Computed properties of In4Ag7AuBi2Sb2 (Cm)

This crystal was modelled from InAu2Sb (Amm2) by making a 2 + 2 superlattice of Sb and Bi (100) planes (on the ordered crystal's own axes), then replacing 87.5% of the Au by Ag in an ordered pattern.

How was it computed?
r2SCAN: meta-GGA DFT (VASP), gave the structure
PBEsol: plane-wave DFT (VASP), relaxed for itself

Computing times, on virtual CPUs of a shared Intel Xeon server
Method | k-points | One run
r2SCAN (VASP) | 8×8×2 | not given
r2SCAN (GPAW) | 8×8×2 | 18 min on 8 CPUs
PBEsol (VASP) | 8×8×2 | not given
One run is the wall time to compute the 16-atom cell from scratch, at fixed geometry with those k-points, plus any analysis of its bands, orbitals and charges, which differs between methods.

A machine-learned potential finds that this structure, once disturbed, distorts and gains at least 5 meV per atom. The density of states is a broadened average over interpolated bands, and can be 20% or more from the value at the Fermi level itself.

What does the calculation predict?
Property | r2SCAN | PBEsol
Formation energy (eV/atom) | 0.048 | 0.009
Volume per atom (Å³) | 22.69 | 21.78
Density of states within 0.4 eV of E_F (states/eV per atom) | 0.37 | 0.36

It has no band gap in r2SCAN.

What is known of its stability?
At 0 K, the machine-learned potential PET-OMAD-S finds it unstable, with imaginary vibration in a supercell of 64 atoms (down to 36i cm⁻¹). In r2SCAN it is unstable against its elements.

Where are the atoms?
Monoclinic, Cm (No. 8), with a = 10.743 Å, b = 3.811 Å, c = 17.736 Å, β = 90.0°
In 2a (0.7418, 0, 0.9969), 2a (0.7413, 0, 0.7456), 2a (0.7386, 0, 0.5069), 2a (0.7398, 0, 0.2508)
Bi 2a (0.4511, 0, 0.1224), 2a (0.4494, 0, 0.3780)
Sb 2a (0.4557, 0, 0.8719), 2a (0.4522, 0, 0.6276)
Ag 2a (0.0140, 0, 0.9926), 2a (0.0094, 0, 0.7495), 2a (0.0083, 0, 0.5072), 2a (0.0145, 0, 0.2506), 2a (0.1777, 0, 0.1222), 2a (0.1878, 0, 0.8706), 2a (0.1763, 0, 0.3799)
Au 2a (0.1882, 0, 0.6273)